Relaxed structures: MgHf2O5

A uniaxial stress strained MgHf2O5 along [001]. Positive strain is tensile. Indices refer to the conventional cell of the ordered crystal (Cmcm). The atoms and the rest of the lattice relaxed, so that the only stress is the imposed one.

MgHf2O5 (Cmcm), +0.75% uniaxial strain along [001], relaxed in PBEsol (VASP):
{"group": "Cmcm", "cell": {"a": 3.93, "b": 10.238, "c": 10.436}, "sites": [["Hf", "8f", 0, 0.1371, 0.5678], ["Mg", "4c", 0, 0.1858, 0.25], ["O", "4c", 0, 0.226, 0.75], ["O", "8f", 0, 0.0493, 0.1128], ["O", "8f", 0, 0.306, 0.0664]]}

MgHf2O5 (Cmcm), +1.5% uniaxial strain along [001], relaxed in PBEsol (VASP):
{"group": "Cmcm", "cell": {"a": 3.925, "b": 10.22, "c": 10.514}, "sites": [["Hf", "8f", 0, 0.1372, 0.568], ["Mg", "4c", 0, 0.1852, 0.25], ["O", "4c", 0, 0.2251, 0.75], ["O", "8f", 0, 0.0496, 0.1121], ["O", "8f", 0, 0.3058, 0.0663]]}

MgHf2O5 (Cmcm), +2.25% uniaxial strain along [001], relaxed in PBEsol (VASP):
{"group": "Cmcm", "cell": {"a": 3.92, "b": 10.204, "c": 10.592}, "sites": [["Hf", "8f", 0, 0.1373, 0.5682], ["Mg", "4c", 0, 0.1846, 0.25], ["O", "4c", 0, 0.2242, 0.75], ["O", "8f", 0, 0.0499, 0.1115], ["O", "8f", 0, 0.3056, 0.0662]]}

MgHf2O5 (Cmcm), +2.25% uniaxial strain along [001], other dimensions held, relaxed in PBEsol (VASP):
{"group": "Cmcm", "cell": {"a": 3.935, "b": 10.256, "c": 10.592}, "sites": [["Hf", "8f", 0, 0.1373, 0.5679], ["Mg", "4c", 0, 0.1844, 0.25], ["O", "4c", 0, 0.2238, 0.75], ["O", "8f", 0, 0.0495, 0.1114], ["O", "8f", 0, 0.3056, 0.0659]]}
